Relaxed structures: TiVC2

Films of TiVC2 with (10-10) faces were cut to different thicknesses. Each has the bulk's composition, and bare surfaces. Indices refer to the conventional cell of the ordered crystal (R-3m). On the cubic axes of the simpler crystal in which Ti and V aren't told apart, (10-10) is of the type {211}. The in-plane lattice was held at the bulk's, and all atoms relaxed.

TiVC2 (R-3m), relaxed in PBE (VASP):
{"group": "R-3m", "cell": {"a": 2.995, "c": 14.722}, "sites": [["C", "6c", 0, 0, 0.253], ["Ti", "3b", 0, 0, 0.5], ["V", "3a", 0, 0, 0]]}

The (10-10) surface of TiVC2 (R-3m), 3.5 Å film, relaxed in PBE (VASP):
16
Lattice="2.9954 0 0 0 14.7226 0 0 0 15.5941" pbc="T T F"
C 0 5.532 6.667
Ti 1.498 11.816 6.703
C 0 13.185 6.84
V 1.498 4.3 6.879
C 1.498 9.536 6.886
C 1.498 2.181 7.128
Ti 1.498 7.369 7.147
V 1.498 0.105 7.496
V 0 9.71 8.098
Ti 0 2.446 8.448
C 0 7.634 8.466
C 0 0.279 8.708
V 0 5.515 8.715
C 1.498 11.353 8.754
C 1.498 4.283 8.927
Ti 0 12.722 8.891

The (10-10) surface of TiVC2 (R-3m), 4.3 Å film, relaxed in PBE (VASP):
20
Lattice="2.9954 0 0 0 14.7226 0 0 0 16.4588" pbc="T T F"
C 1.498 10.243 6.421
C 1.498 1.056 6.537
V 1.498 5.129 6.57
Ti 1.498 12.223 6.864
Ti 0 2.234 7.103
C 0 6.224 7.203
C 0 13.434 7.457
V 0 9.894 7.572
C 1.498 3.7 7.781
V 1.498 0 8.229
Ti 1.498 7.361 8.229
C 1.498 11.022 8.678
V 0 4.828 8.887
C 0 1.288 9.002
C 0 8.499 9.256
Ti 0 12.489 9.356
Ti 1.498 2.5 9.595
V 1.498 9.593 9.889
C 1.498 13.666 9.922
C 1.498 4.48 10.038

The (10-10) surface of TiVC2 (R-3m), 5.2 Å film, relaxed in PBE (VASP):
24
Lattice="2.9954 0 0 0 14.7226 0 0 0 17.3235" pbc="T T F"
C 1.498 8.933 6.573
C 1.498 1.149 6.688
V 1.498 4.892 6.712
Ti 1.498 12.318 6.805
C 0 6.011 7.141
Ti 0 2.324 7.351
V 0 9.786 7.409
C 0 13.449 7.448
Ti 1.498 7.426 7.968
V 1.498 0.047 8.168
C 1.498 3.712 8.188
C 1.498 11.063 8.376
C 0 8.567 8.948
C 0 1.196 9.136
V 0 4.861 9.156
Ti 0 12.205 9.356
C 1.498 6.181 9.875
V 1.498 9.844 9.915
Ti 1.498 2.583 9.972
C 1.498 13.62 10.183
Ti 0 7.312 10.518
V 0 0.015 10.612
C 0 3.759 10.636
C 0 10.697 10.75
